Crystal record: Al2SSe2 (Cm)

Al2SSe2 was derived from Ga2SSe2 (Cm; itself made from Ga2Se3 by substitution) by replacing Ga by Al.

Structure relaxed by r2SCAN in the program VASP. Also run on that structure: the hybrid HSE06 (VASP).

Computing times, on virtual CPUs of a shared Intel Xeon server
Method | k-points | One run
r2SCAN (VASP) | 7×6×7 | 2.3 min on 1 CPU
LAK (VASP) | 7×6×7 | 3.5 min on 1 CPU
TM (VASP) | 7×6×7 | 2 min on 1 CPU
HSE06 (VASP) | 4×3×4 | 2.8 min on 2 CPUs
HSEsol (VASP) | 4×3×4 | 3.3 min on 2 CPUs
One run is the wall time to compute the 5-atom cell from scratch, at fixed geometry with those k-points, plus any analysis of its bands, orbitals and charges, which differs between methods.

The formation energy's elemental references include the S8 molecule. A mobility here is the drift mobility that phonons alone allow, with no impurities, defects or alloy disorder; a Hall mobility can be 0.6 to 2 times that. It is from the Boltzmann equation at the r2SCAN geometry, with bands fitted to a separate HSE06 run and spin–orbit coupling added. The phonons and couplings are PBEsol's, as the program for them takes no meta-GGA. The phonons are adjusted to match the speeds of sound and zone-centre vibrations of r2SCAN (VASP), and PBEsol's permittivity is lowered by a rule tuned to measured ones. In tests with r2SCAN the mobility was 0.7 to 1.2 times the highest measured one for the purest crystals (Si, Ge, GaAs and InP). Across 33 crystals this ratio was typically 1.3, as it was with PBEsol, and between 0.8 and 5 in four cases out of five. A change of under about 10% can be numerical.

The crystal is monoclinic, Cm (No. 8), with a = 12.717 Å, b = 3.770 Å, c = 5.535 Å, β = 115.0°. Its sites are S 2a (0.3279, 0, 0.075); Al 2a (0.1636, 0, 0.152), 2a (0.8410, 0, 0.845); Se 2a (0.6667, 0, 0.428), 2a (0.0008, 0, 0.750).

Band gap (eV): r2SCAN gives 1.80, HSE06 gives 2.30
Formation energy (eV/atom): r2SCAN gives −1.078
Volume per atom (Å³): r2SCAN gives 24.06
Electron mobility at 300 K (mean over directions), in cm²/(V s): r2SCAN gives 120

In r2SCAN the gap is direct; the valence edge is mainly Se p. PBEsol in the program Quantum ESPRESSO disagrees on the band gap, giving 1.21 eV.

At 0 K, r2SCAN finds no imaginary vibration at the zone centre.